Relaxed structures: GaAl2N3

The amount of O in GaAl2N3 was varied, by putting it in place of one N atom (next to 1 Al and 3 Ga) in cells of 48 and 12 atoms. In each cell the atoms and the lattice relaxed.

O substituting for N (next to 1 Al and 3 Ga) in GaAl2N3 (P63mc), 4.17% O, relaxed in PBE (VASP):
{"group": "P3m1", "cell": {"a": 6.326, "c": 15.37}, "sites": [["Al", "1a", 0, 0, 0.4979], ["Al", "1a", 0, 0, 0.8413], ["Al", "1b", "1/3", "2/3", 0.3339], ["Al", "1b", "1/3", "2/3", 0.9988], ["Al", "3d", 0.0003, 0.5001, 0.8356], ["Al", "3d", 0.0004, 0.5002, 0.4966], ["Al", "3d", 0.3332, 0.1666, 0.3343], ["Al", "3d", 0.3346, 0.1673, 0.9994], ["Ga", "1a", 0, 0, 0.166], ["Ga", "1b", "1/3", "2/3", 0.6649], ["Ga", "3d", 0.0001, 0.5001, 0.1663], ["Ga", "3d", 0.3389, 0.1694, 0.6646], ["N", "1a", 0, 0, 0.0358], ["N", "1a", 0, 0, 0.3735], ["N", "1b", "1/3", "2/3", 0.2099], ["N", "1b", "1/3", "2/3", 0.5355], ["N", "1b", "1/3", "2/3", 0.8738], ["N", "3d", 0.0003, 0.5002, 0.0366], ["N", "3d", 0.0005, 0.5002, 0.3726], ["N", "3d", 0.0005, 0.5002, 0.7106], ["N", "3d", 0.3331, 0.1666, 0.21], ["N", "3d", 0.3342, 0.1671, 0.5354], ["N", "3d", 0.3346, 0.1673, 0.8745], ["O", "1a", 0, 0, 0.7192]]}

O substituting for N (next to 1 Al and 3 Ga) in GaAl2N3 (P63mc), 16.7% O, relaxed in PBE (VASP):
12
Lattice="1.5797 -2.736 0 -3.1593 0 0 0 0 -15.7139" pbc="T T T"
N -1.58 -0.912 -13.84
Al 0 -1.824 -13.28
O 0 -1.824 -11.435
Ga -1.58 -0.912 -10.361
N -1.58 -0.912 -8.241
Al 0 -1.824 -7.681
N 0 -1.824 -5.761
Al -1.58 -0.912 -5.194
N -1.58 -0.912 -3.272
Ga 0 -1.824 -2.614
N 0 -1.824 -0.612
Al -1.58 -0.912 -0.05
